Trigonal WRe3S2Se6 from first principles

WRe3S2Se6 was derived from WMo3S2Se6 (P3m1; itself made from MoSe2 by substitution) by replacing Mo by Re.

Structure relaxed by rVV10 in a DFT program.

Computing times, on virtual CPUs of a shared Intel Xeon (Granite Rapids) server
Method | k-points | One run
rVV10 | 12×12×2 | 2.4 min on 2 CPUs
One run is the wall time to compute the 12-atom cell from scratch, at fixed geometry with those k-points, plus any analysis of its bands, orbitals and charges, which differs between methods.

A machine-learned potential finds that this structure, once disturbed, distorts and gains at least 46 meV per atom. The density of states is a broadened average over interpolated bands, and can be 20% or more from the value at the Fermi level itself. The orbitals' densities at the program's own Fermi level add up to more than the rVV10 density of states. Two such values in three are over 10% too low, and some by half. The formation energy's elemental references include the S8 molecule. The geometry comes from the rVV10 functional, which tends to make lattice constants too large, by up to about 3%.

Method | Formation energy (eV/atom) | Volume per atom (Å³) | Density of states within 0.4 eV of E_F (states/eV per atom)
rVV10 | −0.219 | 20.26 | 0.70

It has no band gap in rVV10, and the states at the Fermi level are mainly Re d.

The crystal is trigonal (P3m1). Its primitive cell in fractional coordinates:
a, b, c = 3.298, 3.298, 25.806 Å; α, β, γ = 90°, 90°, 120°
S 0.6667 0.3333 0.312
S 0.3333 0.6667 0.6885
Se 0.6667 0.3333 0.4376
Se 0.3333 0.6667 0.1931
Se 0.3333 0.6667 0.0602
Se 0.6667 0.3333 0.9408
Se 0.6667 0.3333 0.808
Se 0.3333 0.6667 0.5615
Re 0.3333 0.6667 0.3689
Re 0.6667 0.3333 0.1274
Re 0.3333 0.6667 0.8733
W 0.6667 0.3333 0.6287